Relaxed structures: La2LuScO6

In La2LuScO6, one Lu atom in 4 was replaced by Ti, Y or Zr. All runs used one cell of 40 atoms, in which the atoms and the lattice relaxed.

La2LuScO6 (P-6m2), relaxed in r2SCAN:
{"group": "P-6m2", "cell": {"a": 3.786, "c": 12.576}, "sites": [["La", "2h", "1/3", "2/3", 0.2568], ["Lu", "1a", 0, 0, 0], ["O", "1c", "1/3", "2/3", 0], ["O", "1d", "1/3", "2/3", 0.5], ["O", "2g", 0, 0, 0.1719], ["O", "2i", "2/3", "1/3", 0.3396], ["Sc", "1f", "2/3", "1/3", 0.5]]}

La2LuScO6 (P-6m2), relaxed in r2SCAN+D3(BJ)-ATM:
{"group": "P-6m2", "cell": {"a": 3.779, "c": 12.546}, "sites": [["La", "2h", "1/3", "2/3", 0.2568], ["Lu", "1a", 0, 0, 0], ["O", "1c", "1/3", "2/3", 0], ["O", "1d", "1/3", "2/3", 0.5], ["O", "2g", 0, 0, 0.172], ["O", "2i", "2/3", "1/3", 0.3395], ["Sc", "1f", "2/3", "1/3", 0.5]]}

Ti substituting for Lu in La2LuScO6 (P-6m2), 1 in 4, spin-polarized, relaxed in r2SCAN:
{"group": "P-6m2", "cell": {"a": 7.546, "c": 12.46}, "sites": [["La", "2h", "1/3", "2/3", 0.2554], ["La", "6n", 0.3335, 0.1668, 0.2531], ["Lu", "3j", 0.5042, 0.0085, 0], ["O", "1c", "1/3", "2/3", 0], ["O", "1d", "1/3", "2/3", 0.5], ["O", "2g", 0, 0, 0.1574], ["O", "2i", "2/3", "1/3", 0.3376], ["O", "3j", 0.2954, 0.1477, 0], ["O", "3k", 0.3339, 0.167, 0.5], ["O", "6n", 0.0012, 0.5006, 0.172], ["O", "6n", 0.1648, 0.3297, 0.338], ["Sc", "1f", "2/3", "1/3", 0.5], ["Sc", "3k", 0.166, 0.3319, 0.5], ["Ti", "1a", 0, 0, 0]]}

Ti substituting for Lu in La2LuScO6 (P-6m2), 1 in 4, spin-polarized, relaxed in PBEsol:
{"group": "P-6m2", "cell": {"a": 7.501, "c": 12.341}, "sites": [["La", "2h", "1/3", "2/3", 0.2566], ["La", "6n", 0.3337, 0.1669, 0.2527], ["Lu", "3j", 0.5035, 0.0069, 0], ["O", "1c", "1/3", "2/3", 0], ["O", "1d", "1/3", "2/3", 0.5], ["O", "2g", 0, 0, 0.1578], ["O", "2i", "2/3", "1/3", 0.3366], ["O", "3j", 0.2989, 0.1494, 0], ["O", "3k", 0.334, 0.167, 0.5], ["O", "6n", 0.0018, 0.5009, 0.173], ["O", "6n", 0.1646, 0.3292, 0.3372], ["Sc", "1f", "2/3", "1/3", 0.5], ["Sc", "3k", 0.1657, 0.3314, 0.5], ["Ti", "1a", 0, 0, 0]]}

Ti substituting for Lu in La2LuScO6 (P-6m2), 1 in 4, spin-polarized, relaxed in r2SCAN+D3(BJ)-ATM:
{"group": "P-6m2", "cell": {"a": 7.531, "c": 12.432}, "sites": [["La", "2h", "1/3", "2/3", 0.2553], ["La", "6n", 0.3335, 0.1668, 0.253], ["Lu", "3j", 0.5044, 0.0087, 0], ["O", "1c", "1/3", "2/3", 0], ["O", "1d", "1/3", "2/3", 0.5], ["O", "2g", 0, 0, 0.1574], ["O", "2i", "2/3", "1/3", 0.3375], ["O", "3j", 0.2957, 0.1479, 0], ["O", "3k", 0.3339, 0.1669, 0.5], ["O", "6n", 0.0011, 0.5006, 0.172], ["O", "6n", 0.1648, 0.3297, 0.338], ["Sc", "1f", "2/3", "1/3", 0.5], ["Sc", "3k", 0.166, 0.3319, 0.5], ["Ti", "1a", 0, 0, 0]]}

Ti substituting for Lu in La2LuScO6 (P-6m2), 1 in 4, spin-polarized, relaxed in HSE06:
{"group": "P-6m2", "cell": {"a": 7.533, "c": 12.462}, "sites": [["La", "2h", "1/3", "2/3", 0.2556], ["La", "6n", 0.3335, 0.1668, 0.2536], ["Lu", "3j", 0.5045, 0.0091, 0], ["O", "1c", "1/3", "2/3", 0], ["O", "1d", "1/3", "2/3", 0.5], ["O", "2g", 0, 0, 0.1576], ["O", "2i", "2/3", "1/3", 0.3379], ["O", "3j", 0.292, 0.146, 0], ["O", "3k", 0.3339, 0.1669, 0.5], ["O", "6n", 0.0008, 0.5004, 0.1725], ["O", "6n", 0.1649, 0.3298, 0.3383], ["Sc", "1f", "2/3", "1/3", 0.5], ["Sc", "3k", 0.166, 0.332, 0.5], ["Ti", "1a", 0, 0, 0]]}

Y substituting for Lu in La2LuScO6 (P-6m2), 1 in 4, relaxed in r2SCAN:
{"group": "P-6m2", "cell": {"a": 7.586, "c": 12.588}, "sites": [["La", "2h", "1/3", "2/3", 0.2561], ["La", "6n", 0.3337, 0.1669, 0.258], ["Lu", "3j", 0.5003, 0.0006, 0], ["O", "1c", "1/3", "2/3", 0], ["O", "1d", "1/3", "2/3", 0.5], ["O", "2g", 0, 0, 0.1747], ["O", "2i", "2/3", "1/3", 0.34], ["O", "3j", 0.3388, 0.1694, 0], ["O", "3k", 0.3337, 0.1668, 0.5], ["O", "6n", 0.1669, 0.3339, 0.3399], ["O", "6n", 0.5, 0.0001, 0.1723], ["Sc", "1f", "2/3", "1/3", 0.5], ["Sc", "3k", 0.167, 0.3341, 0.5], ["Y", "1a", 0, 0, 0]]}

Y substituting for Lu in La2LuScO6 (P-6m2), 1 in 4, relaxed in PBEsol:
{"group": "P-6m2", "cell": {"a": 7.54, "c": 12.469}, "sites": [["La", "2h", "1/3", "2/3", 0.2563], ["La", "6n", 0.3337, 0.1669, 0.2581], ["Lu", "3j", 0.5003, 0.0006, 0], ["O", "1c", "1/3", "2/3", 0], ["O", "1d", "1/3", "2/3", 0.5], ["O", "2g", 0, 0, 0.1754], ["O", "2i", "2/3", "1/3", 0.3392], ["O", "3j", 0.3384, 0.1692, 0], ["O", "3k", 0.3336, 0.1668, 0.5], ["O", "6n", 0.1669, 0.3339, 0.3391], ["O", "6n", 0.5001, 0.0001, 0.1732], ["Sc", "1f", "2/3", "1/3", 0.5], ["Sc", "3k", 0.167, 0.334, 0.5], ["Y", "1a", 0, 0, 0]]}

Y substituting for Lu in La2LuScO6 (P-6m2), 1 in 4, relaxed in r2SCAN+D3(BJ)-ATM:
{"group": "P-6m2", "cell": {"a": 7.572, "c": 12.558}, "sites": [["La", "2h", "1/3", "2/3", 0.2561], ["La", "6n", 0.3337, 0.1669, 0.258], ["Lu", "3j", 0.5003, 0.0006, 0], ["O", "1c", "1/3", "2/3", 0], ["O", "1d", "1/3", "2/3", 0.5], ["O", "2g", 0, 0, 0.1747], ["O", "2i", "2/3", "1/3", 0.3399], ["O", "3j", 0.3387, 0.1694, 0], ["O", "3k", 0.3337, 0.1668, 0.5], ["O", "6n", 0.167, 0.3339, 0.3398], ["O", "6n", 0.5, 0.0001, 0.1723], ["Sc", "1f", "2/3", "1/3", 0.5], ["Sc", "3k", 0.167, 0.3341, 0.5], ["Y", "1a", 0, 0, 0]]}

Y substituting for Lu in La2LuScO6 (P-6m2), 1 in 4, relaxed in HSE06:
{"group": "P-6m2", "cell": {"a": 7.573, "c": 12.59}, "sites": [["La", "2h", "1/3", "2/3", 0.2568], ["La", "6n", 0.3336, 0.1668, 0.2583], ["Lu", "3j", 0.5002, 0.0005, 0], ["O", "1c", "1/3", "2/3", 0], ["O", "1d", "1/3", "2/3", 0.5], ["O", "2g", 0, 0, 0.1747], ["O", "2i", "2/3", "1/3", 0.3403], ["O", "3j", 0.3374, 0.1687, 0], ["O", "3k", 0.3336, 0.1668, 0.5], ["O", "6n", 0.1669, 0.3337, 0.3402], ["O", "6n", 0.5, 0, 0.1729], ["Sc", "1f", "2/3", "1/3", 0.5], ["Sc", "3k", 0.167, 0.3339, 0.5], ["Y", "1a", 0, 0, 0]]}

Zr substituting for Lu in La2LuScO6 (P-6m2), 1 in 4, relaxed in r2SCAN:
{"group": "P-6m2", "cell": {"a": 7.57, "c": 12.527}, "sites": [["La", "2h", "1/3", "2/3", 0.2565], ["La", "6n", 0.3347, 0.1674, 0.2576], ["Lu", "3j", 0.0009, 0.5005, 0], ["O", "1c", "1/3", "2/3", 0], ["O", "1d", "1/3", "2/3", 0.5], ["O", "2g", 0, 0, 0.1649], ["O", "2i", "2/3", "1/3", 0.3383], ["O", "3j", 0.3191, 0.1596, 0], ["O", "3k", 0.334, 0.167, 0.5], ["O", "6n", 0.166, 0.3321, 0.3382], ["O", "6n", 0.5007, 0.0013, 0.172], ["Sc", "1f", "2/3", "1/3", 0.5], ["Sc", "3k", 0.1667, 0.3334, 0.5], ["Zr", "1a", 0, 0, 0]]}

Zr substituting for Lu in La2LuScO6 (P-6m2), 1 in 4, relaxed in PBEsol:
{"group": "P-6m2", "cell": {"a": 7.525, "c": 12.407}, "sites": [["La", "2h", "1/3", "2/3", 0.2565], ["La", "6n", 0.3347, 0.1673, 0.2574], ["Lu", "3j", 0.0009, 0.5004, 0], ["O", "1c", "1/3", "2/3", 0], ["O", "1d", "1/3", "2/3", 0.5], ["O", "2g", 0, 0, 0.1659], ["O", "2i", "2/3", "1/3", 0.3376], ["O", "3j", 0.3195, 0.1597, 0], ["O", "3k", 0.334, 0.167, 0.5], ["O", "6n", 0.166, 0.332, 0.3375], ["O", "6n", 0.5006, 0.0013, 0.173], ["Sc", "1f", "2/3", "1/3", 0.5], ["Sc", "3k", 0.1667, 0.3334, 0.5], ["Zr", "1a", 0, 0, 0]]}

Zr substituting for Lu in La2LuScO6 (P-6m2), 1 in 4, relaxed in r2SCAN+D3(BJ)-ATM:
{"group": "P-6m2", "cell": {"a": 7.555, "c": 12.498}, "sites": [["La", "2h", "1/3", "2/3", 0.2564], ["La", "6n", 0.3347, 0.1674, 0.2576], ["Lu", "3j", 0.0008, 0.5004, 0], ["O", "1c", "1/3", "2/3", 0], ["O", "1d", "1/3", "2/3", 0.5], ["O", "2g", 0, 0, 0.165], ["O", "2i", "2/3", "1/3", 0.3383], ["O", "3j", 0.3195, 0.1598, 0], ["O", "3k", 0.334, 0.167, 0.5], ["O", "6n", 0.166, 0.332, 0.3381], ["O", "6n", 0.5006, 0.0013, 0.172], ["Sc", "1f", "2/3", "1/3", 0.5], ["Sc", "3k", 0.1667, 0.3334, 0.5], ["Zr", "1a", 0, 0, 0]]}
